Relaxed structures: SrAl4O7

In SrAl4O7, one Al atom in 16 (site 1 of 2) was replaced by Cd or Pb. All runs used one cell of 48 atoms, in which the atoms and the lattice relaxed.

SrAl4O7 (C2/c), relaxed in HSE06:
{"group": "C2/c", "cell": {"a": 13.081, "b": 9.032, "c": 5.547, "beta": 106.3}, "sites": [["Al", "8f", 0.1212, 0.44, 0.2637], ["Al", "8f", 0.1688, 0.0865, 0.2949], ["O", "4e", 0, 0.4753, 0.75], ["O", "8f", 0.1192, 0.0376, 0.5454], ["O", "8f", 0.1248, 0.2585, 0.171], ["O", "8f", 0.1903, 0.4459, 0.5956], ["Sr", "4e", 0, 0.1886, 0.75]]}

Cd substituting for Al (site 1 of 2) in SrAl4O7 (C2/c), 1 in 16, spin-polarized, relaxed in HSE06:
48
Lattice="-5.0196 -4.5581 -5.388 -5.0891 4.6135 -5.3693 8.1086 4.5106 -5.2447" pbc="T T T"
O -1.353 4.886 -13.075
O -1.343 2.216 -12.622
Al -0.998 3.707 -11.8
O -4.848 2.229 -11.622
O 1.605 6.79 -11.582
O 0.688 4.057 -11.197
O 1.664 0.278 -10.856
O -1.966 3.936 -10.371
O -1.007 0.804 -10.261
Al 0.59 0.822 -9.57
Al -5.671 -0.536 -9.439
Al 1.13 3.966 -9.444
O 2.687 4.748 -9.391
Cd -2.259 -0.699 -9.335
Sr -3.944 2.912 -9.318
Sr 2.557 7.424 -9.315
Al -8.453 0.861 -9.171
Al -1.678 5.184 -9.168
O -4.176 0.368 -9.102
Al 4.244 3.987 -9.147
O 1.1 2.342 -8.907
O -6.811 0.503 -8.561
O -0.021 4.95 -8.485
O 0.711 -0.326 -8.229
O -2.773 4.903 -7.814
O 4.632 4.078 -7.399
O -1.967 -0.624 -7.182
O -2.857 2.236 -7.055
O -4.69 -0.046 -6.899
Al -0.25 -0.816 -6.839
Al -6.331 0.652 -6.84
Al 6.311 3.764 -6.807
Sr -4.57 -2.851 -6.747
Sr 1.925 1.669 -6.667
Al 0.334 5.147 -6.734
Al -3.05 0.596 -6.559
O 1.911 4.44 -6.475
Al 3.504 5.204 -6.535
Al -2.531 3.823 -6.45
O -0.863 4.138 -5.822
O 0.075 0.307 -5.506
O -3.598 4.321 -5.151
O -2.719 0.535 -4.785
O 3.183 2.004 -4.684
O -3.707 -2.168 -4.427
Al -1.021 0.791 -4.229
O -0.654 2.371 -3.588
O -0.745 -0.301 -2.886

Cd substituting for Al (site 1 of 2) in SrAl4O7 (C2/c), 1 in 16, spin-polarized, relaxed in PBEsol:
48
Lattice="-4.9704 -4.5053 -5.338 -5.083 4.6244 -5.3332 8.1281 4.4603 -5.2895" pbc="T T T"
O -1.281 4.914 -13.041
O -1.289 2.246 -12.573
Al -0.945 3.741 -11.751
O -4.83 2.266 -11.583
O 1.699 6.76 -11.552
O 0.718 4.065 -11.107
O 1.756 0.303 -10.847
O -1.987 4.064 -10.374
O -0.961 0.797 -10.249
Al 0.648 0.812 -9.568
Cd -2.395 -0.635 -9.413
Al -5.558 -0.468 -9.388
Al 1.174 3.957 -9.356
O -4.118 0.524 -9.293
Sr -3.942 2.946 -9.312
Sr 2.587 7.421 -9.311
Al 4.312 3.973 -9.197
O 2.73 4.767 -9.229
Al -8.373 0.907 -9.093
Al -1.638 5.22 -9.081
O 1.155 2.318 -8.851
O -6.73 0.52 -8.47
O 0.001 4.926 -8.412
O 0.798 -0.34 -8.228
O -2.783 4.938 -7.777
O 4.7 4.031 -7.434
O -1.973 -0.618 -7.255
O -2.914 2.237 -7.09
Al -0.241 -0.809 -6.883
Al 6.383 3.714 -6.849
Sr -4.508 -2.779 -6.683
Al -6.26 0.648 -6.731
Sr 1.976 1.6 -6.667
O -4.687 -0.139 -6.62
Al -3.074 0.592 -6.566
Al 0.34 5.103 -6.634
Al 3.549 5.145 -6.599
O 1.945 4.337 -6.503
Al -2.564 3.805 -6.432
O -0.891 4.064 -5.825
O 0.091 0.331 -5.551
O -3.616 4.299 -5.112
O -2.672 0.583 -4.787
O 3.302 2.059 -4.662
O -3.629 -2.138 -4.412
Al -0.97 0.817 -4.236
O -0.541 2.377 -3.567
O -0.702 -0.299 -2.898

Cd substituting for Al (site 1 of 2) in SrAl4O7 (C2/c), 1 in 16, spin-polarized, relaxed in r2SCAN:
48
Lattice="-5.0023 -4.5443 -5.3941 -5.0891 4.6183 -5.375 8.0767 4.4906 -5.2415" pbc="T T T"
O -1.371 4.883 -13.087
O -1.354 2.209 -12.634
Al -1.02 3.702 -11.811
O -4.85 2.228 -11.631
O 1.584 6.778 -11.589
O 0.665 4.043 -11.204
O 1.651 0.279 -10.857
O -1.989 3.948 -10.385
O -1.024 0.828 -10.255
Al 0.577 0.821 -9.57
Al -5.653 -0.523 -9.462
Al 1.112 3.956 -9.452
O 2.669 4.743 -9.39
Cd -2.275 -0.698 -9.336
Sr -3.954 2.905 -9.325
Sr 2.517 7.408 -9.317
Al -8.439 0.876 -9.186
Al -1.684 5.191 -9.178
O -4.162 0.381 -9.135
Al 4.226 3.98 -9.14
O 1.094 2.337 -8.902
O -6.794 0.516 -8.578
O -0.03 4.946 -8.492
O 0.694 -0.334 -8.235
O -2.781 4.913 -7.824
O 4.604 4.059 -7.388
O -1.985 -0.646 -7.168
O -2.862 2.233 -7.072
O -4.692 -0.047 -6.866
Al -6.327 0.66 -6.854
Sr -4.543 -2.816 -6.754
Al -0.261 -0.824 -6.841
Al 6.286 3.749 -6.802
Sr 1.917 1.668 -6.662
Al 0.317 5.133 -6.74
Al -3.051 0.599 -6.554
Al -2.547 3.823 -6.463
O 1.891 4.417 -6.472
Al 3.483 5.19 -6.524
O -0.878 4.121 -5.837
O 0.071 0.306 -5.512
O -3.611 4.322 -5.161
O -2.714 0.557 -4.78
O 3.221 2.011 -4.696
O -3.685 -2.152 -4.431
Al -1.014 0.797 -4.229
O -0.641 2.374 -3.587
O -0.741 -0.299 -2.887

Pb substituting for Al (site 1 of 2) in SrAl4O7 (C2/c), 1 in 16, spin-polarized, relaxed in HSE06:
48
Lattice="-4.9806 -4.5203 -5.4004 -5.1112 4.6097 -5.3534 8.1273 4.42 -5.2883" pbc="T T T"
O -1.296 4.802 -13.104
O -1.271 2.151 -12.58
Al -0.939 3.662 -11.791
O -4.865 2.233 -11.699
O 1.692 6.694 -11.614
O 0.725 4.024 -11.168
O 1.675 0.222 -10.903
O -1.944 3.927 -10.387
O -1.029 0.587 -10.278
O -4.209 0.524 -9.578
Al 0.603 0.742 -9.617
Al -5.645 -0.468 -9.513
Pb -2.489 -0.782 -9.386
Sr -3.99 2.93 -9.359
Al 1.165 3.927 -9.404
O 2.727 4.696 -9.283
Sr 2.564 7.329 -9.301
Al -8.407 0.878 -9.152
Al 4.294 3.923 -9.194
Al -1.623 5.125 -9.143
O 1.087 2.271 -8.967
O -6.767 0.502 -8.535
O 0 4.877 -8.433
O 0.783 -0.345 -8.247
O -2.802 4.945 -7.85
O 4.684 3.967 -7.438
O -1.917 -0.483 -7.244
O -2.985 2.258 -7.086
Al -0.208 -0.798 -6.874
Al 6.363 3.656 -6.853
Al -6.25 0.628 -6.804
Sr 2.004 1.578 -6.781
Sr -4.603 -2.773 -6.704
O -4.668 -0.124 -6.733
O 1.934 4.274 -6.556
Al 0.346 5.07 -6.628
Al 3.517 5.058 -6.609
Al -3.101 0.632 -6.523
Al -2.617 3.839 -6.484
O -0.959 4.065 -5.879
O 0.114 0.309 -5.524
O -3.641 4.336 -5.144
O -2.675 0.571 -4.773
O 3.4 1.969 -4.753
O -3.658 -2.145 -4.407
Al -0.97 0.823 -4.236
O -0.571 2.402 -3.611
O -0.728 -0.263 -2.882

Pb substituting for Al (site 1 of 2) in SrAl4O7 (C2/c), 1 in 16, spin-polarized, relaxed in PBEsol:
48
Lattice="-4.9686 -4.5094 -5.3621 -5.1169 4.629 -5.3244 8.1383 4.414 -5.2827" pbc="T T T"
O -1.299 4.838 -13.031
O -1.257 2.18 -12.545
Al -0.931 3.683 -11.72
O -4.856 2.265 -11.621
O 1.712 6.711 -11.538
O 0.732 4.036 -11.084
O 1.724 0.254 -10.867
O -1.953 3.954 -10.32
O -1 0.645 -10.246
O -4.238 0.558 -9.695
Al 0.641 0.77 -9.582
Pb -2.471 -0.745 -9.373
Al -5.656 -0.463 -9.44
Sr -3.994 2.97 -9.331
Al 1.179 3.954 -9.305
O 2.753 4.741 -9.258
Sr 2.551 7.359 -9.256
Al 4.313 3.93 -9.185
Al -8.417 0.906 -9.094
Al -1.611 5.155 -9.063
O 1.136 2.283 -8.89
O -6.772 0.526 -8.47
O 0.006 4.892 -8.332
O 0.816 -0.349 -8.227
O -2.839 4.979 -7.803
O 4.711 3.959 -7.427
O -1.913 -0.49 -7.21
O -3.023 2.263 -7.109
Al -0.19 -0.795 -6.859
Al 6.393 3.65 -6.84
Sr -4.572 -2.773 -6.672
O -4.665 -0.134 -6.742
Al -6.25 0.641 -6.73
Sr 2.024 1.566 -6.73
O 1.965 4.228 -6.554
Al 3.533 5.062 -6.623
Al -3.101 0.642 -6.512
Al -2.654 3.836 -6.458
Al 0.364 5.061 -6.48
O -0.998 4.016 -5.849
O 0.141 0.331 -5.515
O -3.683 4.325 -5.109
O -2.667 0.601 -4.761
O 3.426 1.977 -4.723
O -3.646 -2.136 -4.413
Al -0.953 0.831 -4.225
O -0.544 2.399 -3.56
O -0.704 -0.283 -2.885

Pb substituting for Al (site 1 of 2) in SrAl4O7 (C2/c), 1 in 16, spin-polarized, relaxed in r2SCAN:
48
Lattice="-4.9691 -4.5093 -5.4089 -5.1182 4.6137 -5.3573 8.0984 4.3971 -5.277" pbc="T T T"
O -1.321 4.79 -13.107
O -1.287 2.135 -12.578
Al -0.962 3.65 -11.793
O -4.873 2.23 -11.7
O 1.662 6.675 -11.607
O 0.704 4.003 -11.171
O 1.652 0.215 -10.901
O -1.965 3.93 -10.39
O -1.054 0.589 -10.261
O -4.213 0.528 -9.609
Al 0.584 0.733 -9.611
Al -5.652 -0.459 -9.528
Pb -2.51 -0.809 -9.37
Sr -4.007 2.932 -9.359
Al 1.146 3.915 -9.407
O 2.706 4.687 -9.29
Sr 2.519 7.305 -9.288
Al -8.409 0.893 -9.168
Al 4.269 3.912 -9.179
Al -1.628 5.128 -9.147
O 1.072 2.261 -8.96
O -6.767 0.52 -8.553
O -0.01 4.87 -8.431
O 0.777 -0.357 -8.245
O -2.817 4.961 -7.857
O 4.653 3.94 -7.421
O -1.921 -0.487 -7.227
O -2.997 2.262 -7.102
Al -0.209 -0.804 -6.869
O -4.667 -0.119 -6.755
Al -6.249 0.635 -6.82
Sr 2.003 1.579 -6.774
Al 6.334 3.633 -6.84
Sr -4.6 -2.753 -6.71
O 1.914 4.242 -6.557
Al 3.493 5.034 -6.585
Al 0.333 5.054 -6.622
Al -3.104 0.64 -6.523
Al -2.638 3.845 -6.494
O -0.98 4.051 -5.885
O 0.115 0.31 -5.522
O -3.662 4.339 -5.152
O -2.678 0.589 -4.773
O 3.445 1.969 -4.76
O -3.65 -2.13 -4.416
Al -0.972 0.827 -4.236
O -0.578 2.405 -3.605
O -0.731 -0.263 -2.882
